Relaxed structures: TiSSe

In a sheet of TiSSe, every Ti atom was replaced by Ge, Zr or Sn. Each began in the structure of TiSSe, and the atoms and the in-plane lattice relaxed within its symmetry.

A sheet of SnSSe, held on the lattice of TiSSe, relaxed in PBE (VASP):
3
Lattice="3.4771 0 0 -1.7386 3.0113 0 0 0 15.9864" pbc="T T F"
Se 0 0 6.372
Sn 0 2.008 8.09
S 1.739 1.004 9.648
